Relaxed structures: PdNi2InSb

Films of PdNi2InSb with (11-20) faces were cut to different thicknesses. Each has the bulk's composition, and bare surfaces. The in-plane lattice was held at the bulk's, and all atoms relaxed.

The (11-20) surface of PdNi2InSb (P3m1), 4.2 Å film, relaxed in r2SCAN:
10
Lattice="5.3537 0 0 0 7.2749 0 0 0 15.0912" pbc="T T F"
Sb 2.522 1.37 6.3
In 0.061 5.879 6.422
Ni 2.669 5.994 6.499
Pd 4.033 3.67 6.828
Ni 1.423 3.699 6.91
Ni 1.423 0.061 8.181
Pd 4.033 0.032 8.264
Ni 2.669 2.357 8.592
In 0.061 2.242 8.669
Sb 2.522 5.007 8.791

The (11-20) surface of PdNi2InSb (P3m1), 4.2 Å film, relaxed in PBEsol:
10
Lattice="5.3096 0 0 0 7.2463 0 0 0 15.0912" pbc="T T F"
Sb 2.52 1.36 6.313
In 0.056 5.867 6.42
Ni 2.651 5.966 6.492
Pd 3.995 3.655 6.823
Ni 1.397 3.683 6.903
Ni 1.397 0.06 8.188
Pd 3.995 0.032 8.268
Ni 2.651 2.343 8.599
In 0.056 2.244 8.672
Sb 2.52 4.983 8.779

The (11-20) surface of PdNi2InSb (P3m1), 4.2 Å film, relaxed in r2SCAN+rVV10:
10
Lattice="5.3266 0 0 0 7.2477 0 0 0 15.0912" pbc="T T F"
Sb 2.508 1.361 6.299
In 0.059 5.866 6.413
Ni 2.658 5.971 6.5
Pd 4.015 3.653 6.821
Ni 1.413 3.684 6.905
Ni 1.413 0.06 8.186
Pd 4.015 0.029 8.27
Ni 2.658 2.347 8.591
In 0.059 2.242 8.678
Sb 2.508 4.985 8.792

The (11-20) surface of PdNi2InSb (P3m1), 6.3 Å film, relaxed in r2SCAN:
15
Lattice="5.3537 0 0 0 7.2749 0 0 0 17.1825" pbc="T T F"
Sb 2.402 1.304 6.372
Ni 2.684 6.104 6.529
Pd 4.035 3.633 6.625
In 0.054 5.946 6.643
Ni 1.407 3.663 6.707
Pd 4.071 0.016 8.591
Ni 1.47 0.071 8.591
In 0.086 2.344 8.591
Ni 2.777 2.344 8.591
Sb 2.556 4.851 8.591
Ni 1.407 3.663 10.475
In 0.054 5.946 10.54
Pd 4.035 3.633 10.558
Ni 2.684 6.104 10.654
Sb 2.402 1.304 10.81

The (11-20) surface of PdNi2InSb (P3m1), 6.3 Å film, relaxed in PBEsol:
15
Lattice="5.3096 0 0 0 7.2463 0 0 0 17.1825" pbc="T T F"
Sb 2.42 1.292 6.386
Ni 2.67 6.063 6.515
Pd 3.996 3.619 6.627
Ni 1.386 3.649 6.708
In 0.054 5.926 6.655
Pd 4.019 0.025 8.591
Ni 1.441 0.068 8.591
In 0.074 2.343 8.591
Ni 2.729 2.346 8.591
Sb 2.542 4.844 8.591
Ni 1.386 3.649 10.475
In 0.054 5.926 10.528
Pd 3.996 3.619 10.556
Ni 2.67 6.063 10.668
Sb 2.42 1.292 10.796

The (11-20) surface of PdNi2InSb (P3m1), 6.3 Å film, relaxed in r2SCAN+rVV10:
15
Lattice="5.3266 0 0 0 7.2477 0 0 0 17.1825" pbc="T T F"
Sb 2.393 1.298 6.373
Ni 2.674 6.074 6.524
Pd 4.017 3.618 6.628
In 0.053 5.932 6.644
Ni 1.397 3.652 6.707
Pd 4.045 0.015 8.591
Ni 1.458 0.065 8.591
In 0.086 2.336 8.591
Ni 2.759 2.336 8.591
Sb 2.544 4.835 8.591
Ni 1.397 3.652 10.475
In 0.053 5.932 10.539
Pd 4.017 3.618 10.555
Ni 2.674 6.074 10.658
Sb 2.393 1.298 10.809

The (11-20) surface of PdNi2InSb (P3m1), 8.4 Å film, relaxed in r2SCAN:
20
Lattice="5.3537 0 0 0 7.2749 0 0 0 19.2737" pbc="T T F"
Sb 2.434 1.298 6.303
Ni 2.68 6.075 6.543
Pd 4.037 3.627 6.62
Ni 1.405 3.659 6.711
In 0.046 5.942 6.662
Ni 1.448 0.047 8.545
Ni 2.697 2.384 8.526
Pd 4.065 0.033 8.593
Sb 2.541 4.848 8.631
In 0.062 2.399 8.665
Sb 2.541 1.211 10.643
In 0.062 6.036 10.609
Ni 1.448 3.685 10.729
Pd 4.065 3.671 10.68
Ni 2.697 6.022 10.747
Ni 1.405 0.021 12.563
In 0.046 2.305 12.611
Ni 2.68 2.438 12.731
Pd 4.037 7.264 12.654
Sb 2.434 4.935 12.97

The (11-20) surface of PdNi2InSb (P3m1), 8.4 Å film, relaxed in PBEsol:
20
Lattice="5.3096 0 0 0 7.2463 0 0 0 19.2737" pbc="T T F"
Sb 2.441 1.292 6.325
Ni 2.662 6.043 6.536
Pd 4.001 3.608 6.63
Ni 1.383 3.64 6.716
In 0.045 5.92 6.665
Ni 1.424 0.048 8.547
Ni 2.675 2.378 8.541
Pd 4.019 0.037 8.585
Sb 2.53 4.832 8.627
In 0.058 2.396 8.676
Sb 2.53 1.209 10.647
In 0.058 6.019 10.598
Ni 1.424 3.671 10.727
Pd 4.019 3.66 10.689
Ni 2.675 6.001 10.732
Ni 1.383 0.017 12.557
In 0.045 2.297 12.608
Pd 4.001 7.231 12.644
Ni 2.662 2.42 12.738
Sb 2.441 4.915 12.949

The (11-20) surface of PdNi2InSb (P3m1), 8.4 Å film, relaxed in r2SCAN+rVV10:
20
Lattice="5.3266 0 0 0 7.2477 0 0 0 19.2737" pbc="T T F"
Sb 2.422 1.29 6.309
Ni 2.67 6.048 6.542
Pd 4.021 3.611 6.626
Ni 1.395 3.646 6.714
In 0.045 5.928 6.663
Ni 2.685 2.375 8.528
Ni 1.437 0.044 8.55
Pd 4.041 0.032 8.596
Sb 2.529 4.832 8.632
In 0.062 2.391 8.672
Sb 2.529 1.208 10.642
In 0.062 6.015 10.602
Ni 1.437 3.668 10.724
Pd 4.041 3.655 10.677
Ni 2.685 5.999 10.746
Ni 1.395 0.023 12.56
In 0.045 2.305 12.611
Pd 4.021 7.235 12.648
Ni 2.67 2.424 12.732
Sb 2.422 4.914 12.965
